Computed properties of TaNbS4 (P-3m1)

The starting structure is that of TaS2 (P-3m1), with 1/2 of the Ta replaced by Nb in one ordered arrangement.

How was it computed?
We optimised the atoms and lattice with plane-wave PBE+D3(BJ) in VASP, keeping the symmetry.

Computing times, on virtual CPUs of a shared server
Method | k-points | One run
PBE+D3(BJ) (VASP) | 11×11×2 | not given
r2SCAN (GPAW) | 11×11×2 | 3.9 min on 8 CPUs
One run is the wall time to compute the 12-atom cell from scratch, at fixed geometry with those k-points, plus any analysis of its bands, orbitals and charges, which differs between methods.

The density of states is a broadened average over interpolated bands, and can be 20% or more from the value at the Fermi level itself. The formation energy's elemental references include the S8 molecule. The k-mesh alone can make changes of about 3% in the density of states, so its trend here is hardly resolved.

Where are the atoms?
The crystal is trigonal (P-3m1). Its primitive cell in POSCAR format:
TaNbS4
1.0
3.3245 0 0
-1.6622 2.8791 0
0 0 23.0483
S Nb Ta
8 2 2
Direct
0.6667 0.3333 0.8072
0.3333 0.6667 0.6916
0.6667 0.3333 0.0586
0.3333 0.6667 0.9414
0.6667 0.3333 0.3084
0.3333 0.6667 0.1928
0.6667 0.3333 0.557
0.3333 0.6667 0.443
0 0 0.6243
0 0 0.3757
0 0 0.8743
0 0 0.1257

What does the calculation predict?
Property | PBE+D3(BJ)
Formation energy (eV/atom) | −1.147
Density of states within 0.4 eV of E_F (states/eV per atom) | 0.47

What has been measured?
A sample of this composition has been made, with a cell that fits R3m (Hotje et al., 2005).